ZrNbCu2 (Amm2)

The starting structure is that of CuZr (P2_1/m), with half of the Zr replaced by Nb in one ordered arrangement.

We optimised the atoms and lattice with plane-wave r2SCAN in VASP, keeping the symmetry. For comparison we relaxed it with PBE (VASP) and the machine-learned potential PET-OMat-S.

Computing times, on virtual CPUs of a shared server
Method | k-points | One run
r2SCAN (VASP) | 12×9×12 | not given
r2SCAN (GPAW) | 12×9×12 | 3 min on 8 CPUs
PBE (VASP) | 12×9×12 | not given
PET-OMat-S | n/a | under 1 s on 1 CPU
One run is the wall time to compute the 4-atom cell from scratch, at fixed geometry with those k-points, plus any analysis of its bands, orbitals and charges, which differs between methods.

A machine-learned potential finds that this structure, once disturbed, distorts and gains at least 19 meV per atom. The density of states is a broadened average over interpolated bands, and can be 20% or more from the value at the Fermi level itself. The Fermi velocity is from interpolated bands, which at times puts it 10 to 20% too low.

The crystal is orthorhombic (Amm2). Its primitive cell in extended XYZ format, in Å:
4
Lattice="3.0646 0 -0.031 0 4.0181 0 -1.4794 0 5.2452" pbc="T T T"
Cu -0.733 2.009 3.318
Cu 2.318 0 1.86
Zr 0.81 0 4.291
Nb 0.776 2.009 0.959

Property | Method and value
Formation energy (eV/atom) | r2SCAN gives 0.034, PBE gives 0.031, PET-OMat-S gives 0.026
Volume per atom (Å³) | r2SCAN gives 16.10, PBE gives 16.38, PET-OMat-S gives 16.31
Bulk modulus (GPa) | PET-OMat-S gives 126
Density of states at E_F (states/eV per atom) | r2SCAN gives 0.85, PBE gives 0.98
Mean Fermi velocity (10⁵ m/s) | r2SCAN gives 2.1, PBE gives 1.9

It has no band gap in r2SCAN, and the states at the Fermi level are mainly Nb d, Zr d and Cu d.

At 0 K, PET-OMat-S finds it unstable, with imaginary vibration in a supercell of 64 atoms (down to 64i cm⁻¹). In r2SCAN it is unstable against its elements.